Computed properties of BaSrC4 (P-1)

BaSrC4 was built from BaC2 (C2/c) by replacing 50% of the Ba by Sr in an ordered pattern.

How was it computed?
r2SCAN: meta-GGA DFT (our DFT code), gave the structure
G0W0@r2SCAN: many-body GW (VASP), at the r2SCAN geometry
PBEsol: plane-wave DFT (our DFT code), relaxed for itself

Computing times, on virtual CPUs of a shared AMD EPYC server
Method | k-points | One run
r2SCAN (our DFT code) | 6×4×6 | 2.5 min on 1 CPU
PBEsol (our DFT code) | 6×4×6 | 88 s on 1 CPU
r2SCAN+D3(BJ)-ATM (our DFT code) | 6×4×6 | 83 s on 1 CPU
TASK (VASP) | 6×4×6 | not given
HSE06 (our DFT code) | 3×2×3 | 49 s on 1 CPU
r2SCANh+SOC (our DFT code) | 3×2×3 | 2.2 min on 4 CPUs
G0W0@r2SCAN (VASP) | 4×2×4 | not given
evGW0@r2SCAN (VASP) | 2×2×2 | not given
One run is the wall time to compute the 12-atom cell from scratch, at fixed geometry with those k-points, plus any analysis of its bands, orbitals and charges, which differs between methods.

The G0W0@r2SCAN gap is rough, as its basis and k-mesh aren't fully converged. The formation energy's elemental references include diamond-cubic C.

Where are the atoms?
The crystal is triclinic (P-1). Its primitive cell in extended XYZ format, in Å:
12
Lattice="0.0919 4.5141 0.0262 -7.4562 -0.1491 -0.0954 1.0681 2.3145 7.6098" pbc="T T T"
C -2.766 3.626 3.366
C -6.933 1.476 3.292
C 0.636 5.204 4.248
C -3.531 3.054 4.175
C -5.483 3.645 0.338
C -1.638 1.598 0.454
C -4.658 5.081 7.086
C -0.814 3.035 7.203
Sr -5.83 2.977 5.668
Sr -0.466 3.703 1.872
Ba -1.979 5.415 5.654
Ba -4.317 1.265 1.886

What is known of its stability?
At 0 K, r2SCAN finds no imaginary vibration at the zone centre.

What does the calculation predict?
Property | Method and value
Band gap (eV) | r2SCAN gives 2.55, G0W0@r2SCAN gives 4.22, PBEsol gives 2.14
Formation energy (eV/atom) | r2SCAN gives −0.193, PBEsol gives 0.102
Volume per atom (Å³) | r2SCAN gives 21.26, PBEsol gives 20.57
Mean static permittivity | r2SCAN gives 9.4, PBEsol gives 10.0

In r2SCAN the gap is indirect; the valence edge is mainly C p; the conduction edge is mainly C p and Ba d. The self-consistent evGW0@r2SCAN in the program VASP gives a band gap of 4.41 eV.